Al2AsSbO8 (Cmmm)

Al2AsSbO8 was built from Al2BiSbO8 (Cmmm) by replacing Bi by As.

Structure relaxed by HSE06 in our DFT code. Also run on that structure: MGGAC (VASP). Relaxed separately: r2SCAN (our DFT code) and the machine-learned potential MACE-MPA-0.

Computing times, on virtual CPUs of a shared AMD EPYC server
Method | k-points | One run
HSE06 (our DFT code) | 6×6×4 | 62 s on 2 CPUs
r2SCAN (our DFT code) | 6×6×4 | 32 s on 1 CPU
MGGAC (VASP) | 6×6×4 | not given
r2SCAN+rVV10 (VASP) | 6×6×4 | not given
MN12-SX (VASP) | 3×3×2 | not given
MACE-MPA-0 | n/a | under 1 s on 1 CPU
One run is the wall time to compute the 12-atom cell from scratch, at fixed geometry with those k-points, plus any analysis of its bands, orbitals and charges, which differs between methods.

Spin-orbit coupling is left out of the properties listed below, though the crystal holds Sb. MGGAC is a meta-GGA whose exchange comes from a model hole and depends on the kinetic energy density alone.

The crystal is orthorhombic (Cmmm). Its primitive cell in POSCAR format:
Al2AsSbO8
1.0
3.0698 -3.1914 0
3.0698 3.1914 0
0 0 5.8236
O Al Sb As
8 2 1 1
Direct
0.2967 0.2967 0
0.7033 0.7033 0
0.3129 0.3129 0.5
0.6871 0.6871 0.5
0.8058 0.1942 0.2342
0.1942 0.8058 0.7658
0.1942 0.8058 0.2342
0.8058 0.1942 0.7658
0.5 0.5 0.2428
0.5 0.5 0.7572
0 0 0.5
0 0 0

Al has 6 O at 1.89 to 1.95 Å; Sb has 6 O at 1.92 to 1.98 Å; As has 6 O at 1.82 to 1.84 Å.

At 0 K, HSE06 finds no imaginary vibration at the zone centre.

Property | HSE06 | r2SCAN | MACE-MPA-0 | MGGAC
Band gap (eV) | 3.80 | 2.47 | n/a | 3.01
Formation energy (eV/atom) | −2.079 | −2.226 | −2.170 | n/a
Volume per atom (Å³) | 9.51 | 9.56 | 9.93 | n/a
Bulk modulus (GPa) | n/a | n/a | 196 | n/a
Harmonic-mean electron mass (m_e) | n/a | 0.319 | n/a | 0.335
Harmonic-mean hole mass (m_e) | n/a | 1.34 | n/a | 1.35

In HSE06 the gap is direct. Local-orbital PBEsol in the program CP2K disagrees on the band gap, giving 0.81 eV. PBEsol in the program VASP disagrees on the band gap, giving 1.51 eV.